Ca2SrWO6 (C2/m)

This crystal was built from Ba2SrWO6 (C2/m) by replacing Ba by Ca.

Method
The geometry is from r2SCAN (our DFT code, 500 eV cutoff) under symmetry constraints. Values from the hybrid HSE06 (our DFT code), PBEsol (our DFT code) and Hartree-Fock (our DFT code) follow a separate relaxation.

Computing times, on virtual CPUs of a shared AMD EPYC server
Method | k-points | One run
r2SCAN (our DFT code) | 5×5×5 | 48 s on 1 CPU
PBEsol (our DFT code) | 5×5×5 | 26 s on 1 CPU
SCAN+rVV10 (VASP) | 5×5×5 | not given
r2SCAN+D3(BJ) (our DFT code) | 5×5×5 | 22 s on 1 CPU
HSE06 (our DFT code) | 3×3×3 | 38 s on 1 CPU
Hartree-Fock (our DFT code) | 3×3×3 | 2.1 min on 1 CPU
One run is the wall time to compute the 10-atom cell from scratch, at fixed geometry with those k-points, plus any analysis of its bands, orbitals and charges, which differs between methods. Semilocal runs correct the energies, forces and stresses of HSE06 (our DFT code) and Hartree-Fock (our DFT code) for a coarse k-mesh, and a single run's time leaves them out.

Spin-orbit coupling is left out of the properties listed below, though the crystal holds W. Hartree-Fock is exact exchange with no correlation, and so no screening. Hartree-Fock typically makes a semiconductor's gap 5.9 eV too wide. The HSE06 k-mesh is coarse, which can put its gap about 0.05 eV off.

Structure
Monoclinic, C2/m (No. 12), with a = 9.886 Å, b = 5.827 Å, c = 5.754 Å, β = 122.2°
O 4i (0.297, 0, 0.153), 8j (0.081, 0.270, 0.366)
Sr 2a (0, 0, 0)
Ca 4i (0.246, 0, 0.708)
W 2d (0, 1/2, 1/2)

Sr has 6 O at 2.40 to 2.58 Å; Ca has 5 O at 2.33 to 2.38 Å; W has 6 O at 1.92 to 1.94 Å.

Properties
Property | r2SCAN | HSE06 | PBEsol | Hartree-Fock
Band gap (eV) | 3.32 | 4.40 | 2.89 | 12.74
Formation energy (eV/atom) | −2.951 | −2.747 | −2.794 | n/a
Volume per atom (Å³) | 14.03 | 14.03 | 13.84 | 14.40
Bulk modulus (GPa) | n/a | 114 | 114 | 117
Harmonic-mean electron mass (m_e) | 1.141 | 1.055 | 1.067 | n/a
Long-wavelength refractive index | 1.99 | n/a | 2.08 | n/a
Shear modulus (GPa) | n/a | 46 | 43 | 52
Debye temperature from elasticity (K) | n/a | 406 | 394 | 432
Highest TO phonon at Γ (cm⁻¹) | 810 | 826 | 794 | 899

In r2SCAN the gap is indirect; the valence edge is mainly O p; the conduction edge is mainly W d.

Stability
At 0 K, r2SCAN finds a vibration that is very soft or unstable, though HSE06 finds no imaginary vibration at the zone centre.